Relaxed structures: AuSn

In strained AuSn, one Sn atom in 16 was replaced by Al or As. All runs used one cell of 32 atoms, in which the atoms and the lattice normal to the strained plane relaxed.

Al substituting for Sn in AuSn (Cmcm), under -1.5% of biaxial strain in the (11-20) plane, 1 in 16, relaxed in PBEsol:
{"group": "Fmm2", "cell": {"a": 10.903, "b": 17.583, "c": 14.795}, "sites": [["Al", "4a", 0, 0, 0.6709], ["Au", "8d", 0.1235, 0, 0.5141], ["Au", "8d", 0.1256, 0, 0.9974], ["Au", "16e", 0.1239, 0.1161, 0.7449], ["Au", "16e", 0.1249, 0.2494, 0.4982], ["Au", "16e", 0.1249, 0.1267, 0.2512], ["Sn", "4a", 0, 0, 0.1681], ["Sn", "8b", 0.25, 0.25, 0.3285], ["Sn", "8c", 0, 0.1227, 0.4215], ["Sn", "8c", 0, 0.1251, 0.9155], ["Sn", "8c", 0, 0.2469, 0.669], ["Sn", "8d", 0.2435, 0, 0.3338], ["Sn", "16e", 0.246, 0.1257, 0.081]]}

As substituting for Sn in AuSn (Cmcm), under -1.5% of biaxial strain in the (11-20) plane, 1 in 16, relaxed in PBEsol:
{"group": "Fmm2", "cell": {"a": 10.903, "b": 17.647, "c": 14.795}, "sites": [["As", "4a", 0, 0, 0.6703], ["Au", "8d", 0.124, 0, 0.5064], ["Au", "8d", 0.1252, 0, 0.9993], ["Au", "16e", 0.1242, 0.1218, 0.7479], ["Au", "16e", 0.1249, 0.2494, 0.4991], ["Au", "16e", 0.1253, 0.1251, 0.2502], ["Sn", "4a", 0, 0, 0.1687], ["Sn", "8b", 0.25, 0.25, 0.3292], ["Sn", "8c", 0, 0.1234, 0.4198], ["Sn", "8c", 0, 0.1252, 0.9179], ["Sn", "8c", 0, 0.2492, 0.6692], ["Sn", "8d", 0.2471, 0, 0.333], ["Sn", "16e", 0.2486, 0.1254, 0.0806]]}
